Computed properties of Ba4Rh2AuZn (P-6m2)

The starting structure is a calculated one from the Open Quantum Materials Database.

r2SCAN: meta-GGA DFT (our DFT code), gave the structure
HSE06: hybrid DFT (our DFT code), at the r2SCAN geometry
PBEsol: plane-wave DFT (our DFT code), relaxed for itself
SevenNet-0: machine-learned potential, relaxed for itself

Computing times, on virtual CPUs of a shared AMD EPYC server
Method | k-points | One run
r2SCAN (our DFT code) | 10×10×3 | 1.8 min on 1 CPU
r2SCAN (VASP) | 10×10×3 | not given
PBEsol (our DFT code) | 10×10×3 | 63 s on 1 CPU
TM (VASP) | 10×10×3 | not given
r2SCAN+rVV10 (our DFT code) | 10×10×3 | 69 s on 1 CPU
HSE06 (our DFT code) | 8×8×3 | 2.7 min on 8 CPUs
SevenNet-0 | n/a | under 1 s on 1 CPU
PBEsol+DMFT (w2dynamics) | 8×8×2 | not given
One run is the wall time to compute the 8-atom cell from scratch, at fixed geometry with those k-points, plus any analysis of its bands, orbitals and charges, which differs between methods. DMFT's k-points and times are for primitive cells, which can have fewer atoms, and one run covers its bands and all the iterations of its loop.

HSE06 tends to make a metal's bands too wide and its moments too large, so a GGA is often nearer to measurement. The density of states is a broadened average over interpolated bands, and can be 20% or more from the value at the Fermi level itself.

Formation energy (eV/atom): r2SCAN gives −0.387, PBEsol gives −0.311, SevenNet-0 gives −0.426
Volume per atom (Å³): r2SCAN gives 38.28, PBEsol gives 36.20, SevenNet-0 gives 39.57
Density of states at E_F (states/eV per atom): r2SCAN gives 0.78, HSE06 gives 0.63, PBEsol gives 0.84

It has no band gap in r2SCAN. It has none in HSE06 either. Dynamical mean-field theory (PBEsol+DMFT in w2dynamics; U = 4.5 eV and J = 0.67 eV on Rh d) describes the paramagnet at 600 K. Such results depend on U and J. The paramagnet is a Fermi liquid. It has a mass enhancement of 1.0 and no large unscreened d moment.

At 0 K, SevenNet-0 finds a vibration that is very soft or unstable.

The crystal is hexagonal (P-6m2). Its primitive cell in fractional coordinates:
a, b, c = 4.546, 4.546, 17.115 Å; α, β, γ = 90°, 90°, 120°
Zn 0.3333 0.6667 0.5
Rh 0.6667 0.3333 0
Rh 0.6667 0.3333 0.5
Ba 0 0 0.3795
Ba 0 0 0.6205
Ba 0.3333 0.6667 0.1203
Ba 0.3333 0.6667 0.8797
Au 0 0 0